Relaxed structures: Sr4Zn3Si

In Sr4Zn3Si, one Zn atom in 12 (site 1 of 3) was replaced by Al or Ga. All runs used one cell of 32 atoms, in which the atoms and the lattice relaxed.

Sr4Zn3Si (Pmm2), relaxed in HSE06:
{"group": "Pmm2", "cell": {"a": 4.435, "b": 4.677, "c": 12.163}, "sites": [["Si", "1c", 0.5, 0, 0.0731], ["Sr", "1a", 0, 0, 0.4947], ["Sr", "1b", 0, 0.5, 0.0015], ["Sr", "1c", 0.5, 0, 0.7956], ["Sr", "1d", 0.5, 0.5, 0.2689], ["Zn", "1a", 0, 0, 0.1872], ["Zn", "1b", 0, 0.5, 0.7016], ["Zn", "1d", 0.5, 0.5, 0.5906]]}

Al substituting for Zn (site 1 of 3) in Sr4Zn3Si (Pmm2), 1 in 12, relaxed in r2SCAN:
{"group": "Fmm2", "cell": {"a": 9.365, "b": 17.63, "c": 23.893}, "sites": [["Al", "4a", 0, 0, 0.648], ["Si", "16e", 0.2495, 0.1252, 0.9629], ["Sr", "4a", 0, 0, 0.4999], ["Sr", "4a", 0, 0, 0.9996], ["Sr", "8b", 0.25, 0.25, 0.2521], ["Sr", "8c", 0, 0.1249, 0.3642], ["Sr", "8c", 0, 0.1255, 0.8643], ["Sr", "8c", 0, 0.2496, 0.4992], ["Sr", "8d", 0.249, 0, 0.2517], ["Sr", "16e", 0.2483, 0.1251, 0.1038], ["Zn", "4a", 0, 0, 0.1507], ["Zn", "8b", 0.25, 0.25, 0.4054], ["Zn", "8c", 0, 0.1241, 0.2045], ["Zn", "8c", 0, 0.1243, 0.7046], ["Zn", "8c", 0, 0.2498, 0.1519], ["Zn", "8d", 0.2493, 0, 0.4063]]}

Al substituting for Zn (site 1 of 3) in Sr4Zn3Si (Pmm2), 1 in 12, relaxed in PBEsol:
{"group": "Fmm2", "cell": {"a": 9.239, "b": 17.413, "c": 23.522}, "sites": [["Al", "4a", 0, 0, 0.6477], ["Si", "16e", 0.2495, 0.1252, 0.9623], ["Sr", "4a", 0, 0, 0.5002], ["Sr", "4a", 0, 0, 0.9998], ["Sr", "8b", 0.25, 0.25, 0.2524], ["Sr", "8c", 0, 0.125, 0.3631], ["Sr", "8c", 0, 0.1255, 0.8631], ["Sr", "8c", 0, 0.2495, 0.4998], ["Sr", "8d", 0.2485, 0, 0.2524], ["Sr", "16e", 0.2477, 0.1253, 0.1036], ["Zn", "4a", 0, 0, 0.1501], ["Zn", "8b", 0.25, 0.25, 0.4052], ["Zn", "8c", 0, 0.1243, 0.7067], ["Zn", "8c", 0, 0.1246, 0.2063], ["Zn", "8c", 0, 0.2497, 0.6511], ["Zn", "8d", 0.2495, 0, 0.4058]]}

Al substituting for Zn (site 1 of 3) in Sr4Zn3Si (Pmm2), 1 in 12, relaxed in HSE06:
{"group": "Fmm2", "cell": {"a": 9.387, "b": 17.727, "c": 24.326}, "sites": [["Al", "4a", 0, 0, 0.6469], ["Si", "16e", 0.2498, 0.1252, 0.9631], ["Sr", "4a", 0, 0, 0.5003], ["Sr", "4a", 0, 0, 0.9995], ["Sr", "8b", 0.25, 0.25, 0.253], ["Sr", "8c", 0, 0.1248, 0.3652], ["Sr", "8c", 0, 0.1256, 0.8653], ["Sr", "8c", 0, 0.2499, 0.9987], ["Sr", "8d", 0.2497, 0, 0.7521], ["Sr", "16e", 0.2497, 0.1246, 0.1023], ["Zn", "4a", 0, 0, 0.1487], ["Zn", "8b", 0.25, 0.25, 0.4057], ["Zn", "8c", 0, 0.1236, 0.2053], ["Zn", "8c", 0, 0.1237, 0.7052], ["Zn", "8c", 0, 0.2491, 0.1503], ["Zn", "8d", 0.2489, 0, 0.4075]]}

Ga substituting for Zn (site 1 of 3) in Sr4Zn3Si (Pmm2), 1 in 12, relaxed in r2SCAN:
{"group": "Fmm2", "cell": {"a": 9.349, "b": 17.595, "c": 23.855}, "sites": [["Ga", "4a", 0, 0, 0.6468], ["Si", "16e", 0.2498, 0.1251, 0.9632], ["Sr", "4a", 0, 0, 0.0001], ["Sr", "4a", 0, 0, 0.5007], ["Sr", "8b", 0.25, 0.25, 0.252], ["Sr", "8c", 0, 0.1247, 0.3641], ["Sr", "8c", 0, 0.1255, 0.8644], ["Sr", "8c", 0, 0.2499, 0.9996], ["Sr", "8d", 0.2485, 0, 0.7509], ["Sr", "16e", 0.2489, 0.1239, 0.604], ["Zn", "4a", 0, 0, 0.1505], ["Zn", "8b", 0.25, 0.25, 0.4054], ["Zn", "8c", 0, 0.1232, 0.7041], ["Zn", "8c", 0, 0.1238, 0.2043], ["Zn", "8c", 0, 0.2493, 0.1518], ["Zn", "8d", 0.2491, 0, 0.4066]]}

Ga substituting for Zn (site 1 of 3) in Sr4Zn3Si (Pmm2), 1 in 12, relaxed in PBEsol:
{"group": "Fmm2", "cell": {"a": 9.225, "b": 17.385, "c": 23.481}, "sites": [["Ga", "4a", 0, 0, 0.6467], ["Si", "16e", 0.2499, 0.1251, 0.9626], ["Sr", "4a", 0, 0, 0.0002], ["Sr", "4a", 0, 0, 0.5009], ["Sr", "8b", 0.25, 0.25, 0.2523], ["Sr", "8c", 0, 0.1248, 0.3629], ["Sr", "8c", 0, 0.1256, 0.8632], ["Sr", "8c", 0, 0.2499, 0.0001], ["Sr", "8d", 0.2492, 0, 0.7517], ["Sr", "16e", 0.2496, 0.1241, 0.6039], ["Zn", "4a", 0, 0, 0.1499], ["Zn", "8b", 0.25, 0.25, 0.4052], ["Zn", "8c", 0, 0.1234, 0.7061], ["Zn", "8c", 0, 0.1242, 0.2063], ["Zn", "8c", 0, 0.2498, 0.1511], ["Zn", "8d", 0.2493, 0, 0.406]]}

Ga substituting for Zn (site 1 of 3) in Sr4Zn3Si (Pmm2), 1 in 12, relaxed in HSE06:
{"group": "Fmm2", "cell": {"a": 9.378, "b": 17.697, "c": 24.287}, "sites": [["Ga", "4a", 0, 0, 0.646], ["Si", "16e", 0.25, 0.1251, 0.4633], ["Sr", "4a", 0, 0, 0.5007], ["Sr", "4a", 0, 0, 0.9999], ["Sr", "8b", 0.25, 0.25, 0.2529], ["Sr", "8c", 0, 0.1248, 0.3651], ["Sr", "8c", 0, 0.1256, 0.8653], ["Sr", "8c", 0, 0.2495, 0.999], ["Sr", "8d", 0.2485, 0, 0.7515], ["Sr", "16e", 0.2481, 0.1236, 0.6026], ["Zn", "4a", 0, 0, 0.1485], ["Zn", "8b", 0.25, 0.25, 0.4057], ["Zn", "8c", 0, 0.1227, 0.7047], ["Zn", "8c", 0, 0.1233, 0.2052], ["Zn", "8c", 0, 0.2487, 0.1503], ["Zn", "8d", 0.2488, 0, 0.4077]]}
